Relaxed structures: SrPd2AsSb

Superlattices of SrPd2AsSb and SrPd2AsP were built with (001) interfaces. Each has n planes of Sb and then n of P, and n was varied. Each stands free: its atoms and lattice relaxed, so the two kinds of layer share one in-plane lattice. The two pure crystals are given unstrained, in the same structure.

Sr2Pd4As2SbP (P4mm), 2 + 2 superlattice, relaxed in PBE (VASP):
{"group": "P4mm", "cell": {"a": 4.44, "c": 21.028}, "sites": [["As", "1a", 0, 0, 0.3093], ["As", "1a", 0, 0, 0.8129], ["As", "1b", 0.5, 0.5, 0.0755], ["As", "1b", 0.5, 0.5, 0.5469], ["P", "1a", 0, 0, 0.1934], ["P", "1b", 0.5, 0.5, 0.4301], ["Pd", "2c", 0, 0.5, 0.1404], ["Pd", "2c", 0, 0.5, 0.3763], ["Pd", "2c", 0, 0.5, 0.6093], ["Pd", "2c", 0, 0.5, 0.873], ["Sb", "1a", 0, 0, 0.6808], ["Sb", "1b", 0.5, 0.5, 0.9443], ["Sr", "1a", 0, 0, 0.0144], ["Sr", "1a", 0, 0, 0.4901], ["Sr", "1b", 0.5, 0.5, 0.2556], ["Sr", "1b", 0.5, 0.5, 0.7489]]}
